Relaxed structures: SnSi3CGe3

Biaxial strain was applied to SnSi3CGe3 in the (010) plane. Positive strain is tensile. Indices refer to the conventional cell of the ordered crystal (Cm). The atoms and the rest of the lattice relaxed, so that the only stress is the imposed one.

SnSi3CGe3 (Cm), -1.5% biaxial strain in the (010) plane, relaxed in PBEsol (GPAW):
{"group": "Cm", "cell": {"a": 12.364, "b": 3.829, "c": 6.551, "beta": 99.64}, "sites": [["C", "2a", 0.436, 0, 0.8096], ["Ge", "2a", 0.1735, 0, 0.0133], ["Ge", "2a", 0.1895, 0.5, 0.607], ["Ge", "2a", 0.4536, 0.5, 0.3201], ["Si", "2a", 0.2818, 0, 0.754], ["Si", "2a", 0.4798, 0.5, 0.9423], ["Si", "2a", 0.4946, 0, 0.552], ["Sn", "2a", 0.2413, 0.5, 0.2516]]}

SnSi3CGe3 (Cm), -0.75% biaxial strain in the (010) plane, relaxed in PBEsol (GPAW):
{"group": "Cm", "cell": {"a": 12.458, "b": 3.804, "c": 6.601, "beta": 99.64}, "sites": [["C", "2a", 0.4356, 0, 0.8087], ["Ge", "2a", 0.1737, 0, 0.0125], ["Ge", "2a", 0.1889, 0.5, 0.6054], ["Ge", "2a", 0.4532, 0.5, 0.32], ["Si", "2a", 0.2817, 0, 0.7547], ["Si", "2a", 0.4805, 0.5, 0.9431], ["Si", "2a", 0.4946, 0, 0.5528], ["Sn", "2a", 0.2417, 0.5, 0.2529]]}

SnSi3CGe3 (Cm), +0.75% biaxial strain in the (010) plane, relaxed in PBEsol (GPAW):
{"group": "Cm", "cell": {"a": 12.646, "b": 3.755, "c": 6.7, "beta": 99.64}, "sites": [["C", "2a", 0.435, 0, 0.807], ["Ge", "2a", 0.1741, 0, 0.0109], ["Ge", "2a", 0.188, 0.5, 0.6024], ["Ge", "2a", 0.4524, 0.5, 0.3201], ["Si", "2a", 0.2817, 0, 0.756], ["Si", "2a", 0.4818, 0.5, 0.9442], ["Si", "2a", 0.4946, 0, 0.5541], ["Sn", "2a", 0.2425, 0.5, 0.2553]]}

SnSi3CGe3 (Cm), +1.5% biaxial strain in the (010) plane, relaxed in PBEsol (GPAW):
{"group": "Cm", "cell": {"a": 12.74, "b": 3.733, "c": 6.75, "beta": 99.64}, "sites": [["C", "2a", 0.4347, 0, 0.8062], ["Ge", "2a", 0.1743, 0, 0.0101], ["Ge", "2a", 0.1875, 0.5, 0.6013], ["Ge", "2a", 0.452, 0.5, 0.3202], ["Si", "2a", 0.2816, 0, 0.7565], ["Si", "2a", 0.4824, 0.5, 0.9447], ["Si", "2a", 0.4946, 0, 0.5546], ["Sn", "2a", 0.2429, 0.5, 0.2564]]}

SnSi3CGe3 (Cm), +1.5% biaxial strain in the (010) plane, other dimensions held, relaxed in PBEsol (GPAW):
{"group": "Cm", "cell": {"a": 12.74, "b": 3.778, "c": 6.75, "beta": 99.64}, "sites": [["C", "2a", 0.4346, 0, 0.8059], ["Ge", "2a", 0.1746, 0, 0.0111], ["Ge", "2a", 0.1882, 0.5, 0.6018], ["Ge", "2a", 0.4517, 0.5, 0.3213], ["Si", "2a", 0.2815, 0, 0.7558], ["Si", "2a", 0.4823, 0.5, 0.9446], ["Si", "2a", 0.4948, 0, 0.5546], ["Sn", "2a", 0.2423, 0.5, 0.255]]}
